Ba2LiCuAs2 (Amm2)

Ba2LiCuAs2 was built from BaCuAs (Cmcm) by making a 2 + 2 superlattice of Cu and Li (001) planes (on the ordered crystal's own axes).

Method
Structure relaxed by r2SCAN in the program VASP. Also run on that structure: the hybrid HSE06 (VASP). Relaxed separately: PBEsol (GPAW) and the machine-learned potential PET-MAD-S 1.6.

Computing times, on virtual CPUs of a shared Intel Xeon server
Method | k-points | One run
r2SCAN (VASP) | 6×6×3 | not given
r2SCAN (GPAW) | 6×6×3 | 19 min on 8 CPUs
PBEsol (GPAW) | 6×6×3 | 3.5 min on 4 CPUs
HSE06 (VASP) | 3×3×2 | not given
PET-MAD-S 1.6 | n/a | under 1 s on 1 CPU
One run is the wall time to compute the 12-atom cell from scratch, at fixed geometry with those k-points, plus any analysis of its bands, orbitals and charges, which differs between methods.

Structure
The crystal is orthorhombic, Amm2 (No. 38), with a = 9.830 Å, b = 4.890 Å, c = 15.213 Å. Its sites are Li 4c (0.369, 0, 0.9948); Cu 4c (0.123, 0, 0.0051); As 2b (1/2, 0, 0.8625), 2a (0, 0, 0.8746), 4c (0.249, 0, 0.1329); Ba 2b (1/2, 0, 0.6543), 2a (0, 0, 0.6473), 4c (0.249, 0, 0.3479).

Stability
At 0 K, PET-MAD-S 1.6 finds no imaginary vibration in a supercell of 48 atoms.

Properties
Property | Method and value
Band gap (eV) | r2SCAN gives 0.47, HSE06 gives 0.79, PBEsol gives 0.02
Formation energy (eV/atom) | r2SCAN gives −0.946, PBEsol gives −0.730, PET-MAD-S 1.6 gives −0.953
Volume per atom (Å³) | r2SCAN gives 30.47, PBEsol gives 29.63, PET-MAD-S 1.6 gives 30.21
Bulk modulus (GPa) | PET-MAD-S 1.6 gives 35
Harmonic-mean electron mass (m_e) | r2SCAN gives 0.230
Harmonic-mean hole mass (m_e) | r2SCAN gives 0.43

In r2SCAN the gap is indirect; the valence edge is mainly As p and Cu d; the conduction edge is mainly Ba d and Cu p. r2SCAN-L in the program VASP has no result, as it failed a test of convergence.